Relaxed structures: CaSnO3

In CaSnO3, a fraction x of the Ca atoms was replaced by Sr. Every composition used one cell of 10 atoms with 2 of these sites, and the atoms and the lattice relaxed.

CaSnO3 (Cmcm), relaxed in PBEsol+D3(BJ) (VASP):
{"group": "Cmcm", "cell": {"a": 3.108, "b": 10.245, "c": 7.489}, "sites": [["Ca", "4c", 0, 0.2558, 0.75], ["O", "4c", 0, 0.08, 0.25], ["O", "8f", 0, 0.3676, 0.0565], ["Sn", "4a", 0, 0, 0]]}

SrCaSn2O6 (Amm2), relaxed in HSE06 (our DFT code):
{"group": "Amm2", "cell": {"a": 7.615, "b": 3.154, "c": 10.567}, "sites": [["Ca", "2a", 0, 0, 0.7383], ["O", "2a", 0, 0, 0.0772], ["O", "2b", 0.5, 0, 0.934], ["O", "4c", 0.1926, 0, 0.3724], ["O", "4c", 0.2958, 0, 0.626], ["Sn", "4c", 0.2462, 0, 0.9994], ["Sr", "2b", 0.5, 0, 0.2547]]}

SrCaSn2O6 (Amm2), relaxed in PBEsol (our DFT code):
{"group": "Amm2", "cell": {"a": 7.619, "b": 3.159, "c": 10.518}, "sites": [["Ca", "2a", 0, 0, 0.7396], ["O", "2a", 0, 0, 0.0796], ["O", "2b", 0.5, 0, 0.9321], ["O", "4c", 0.1918, 0, 0.3701], ["O", "4c", 0.2961, 0, 0.6281], ["Sn", "4c", 0.2459, 0, 0.9993], ["Sr", "2b", 0.5, 0, 0.2537]]}

SrCaSn2O6 (Amm2), relaxed in r2SCAN (our DFT code):
{"group": "Amm2", "cell": {"a": 7.63, "b": 3.159, "c": 10.554}, "sites": [["Ca", "2a", 0, 0, 0.7393], ["O", "2a", 0, 0, 0.0775], ["O", "2b", 0.5, 0, 0.9343], ["O", "4c", 0.1922, 0, 0.3713], ["O", "4c", 0.2955, 0, 0.6268], ["Sn", "4c", 0.2459, 0, 0.9993], ["Sr", "2b", 0.5, 0, 0.2539]]}

SrCaSn2O6 (Amm2), relaxed in PBEsol+D3(BJ) (VASP):
{"group": "Amm2", "cell": {"a": 7.588, "b": 3.144, "c": 10.434}, "sites": [["Ca", "2a", 0, 0, 0.7407], ["O", "2a", 0, 0, 0.0795], ["O", "2b", 0.5, 0, 0.9327], ["O", "4c", 0.1912, 0, 0.369], ["O", "4c", 0.2959, 0, 0.6289], ["Sn", "4c", 0.2457, 0, 0.9992], ["Sr", "2b", 0.5, 0, 0.2529]]}
